Monoclinic Ba4PtP from first principles

The starting structure is a calculated one from the Alexandria database (agm003753406).

We optimised the atoms and lattice with plane-wave r2SCAN in our DFT code, keeping the symmetry. We then ran the hybrid HSE06 (our DFT code) on the result. For comparison we relaxed it with PBEsol (our DFT code) and the machine-learned potential PET-OMAD-S.

Computing times, on virtual CPUs of a shared AMD EPYC server
Method | k-points | One run
r2SCAN (our DFT code) | 4×4×5 | 72 s on 2 CPUs
r2SCAN (VASP) | 4×4×5 | not given
PBEsol (our DFT code) | 4×4×5 | 82 s on 1 CPU
r2SCAN+SOC (our DFT code) | 4×4×5 | 67 s on 6 CPUs
HSE06 (our DFT code) | 4×4×5 | 79 s on 8 CPUs
PET-OMAD-S | n/a | under 1 s on 1 CPU
One run is the wall time to compute the 12-atom cell from scratch, at fixed geometry with those k-points, plus any analysis of its bands, orbitals and charges, which differs between methods.

The formation energy's elemental references include orthorhombic P. HSE06 tends to make a metal's bands too wide and its moments too large, so a GGA is often nearer to measurement. The density of states is a broadened average over interpolated bands, and can be 20% or more from the value at the Fermi level itself.

The crystal is monoclinic, C2/c (No. 15), with a = 9.265 Å, b = 19.156 Å, c = 7.938 Å, β = 125.5°. Its sites are P 4e (0, 0.0654, 3/4); Ba 8f (0.253, 0.3259, 0.253), 8f (0.251, 0.0490, 0.249); Pt 4e (0, 0.4327, 1/4).

Property | Method and value
Formation energy (eV/atom) | r2SCAN gives −0.807, PBEsol gives −0.648, PET-OMAD-S gives −0.616
Volume per atom (Å³) | r2SCAN gives 47.77, PBEsol gives 44.54, PET-OMAD-S gives 43.89
Bulk modulus (GPa) | PBEsol gives 15, PET-OMAD-S gives 19
Density of states within 0.4 eV of E_F (states/eV per atom) | r2SCAN gives 0.78, HSE06 gives 0.67, PBEsol gives 0.86
Shear modulus (GPa) | PBEsol gives 8, PET-OMAD-S gives 8
Debye temperature from elasticity (K) | PBEsol gives 122, PET-OMAD-S gives 123
Highest phonon at Γ (cm⁻¹) | PBEsol gives 210, PET-OMAD-S gives 205

It has no band gap in r2SCAN. It has none in HSE06 either.

At 0 K, PBEsol finds no imaginary vibration at the zone centre.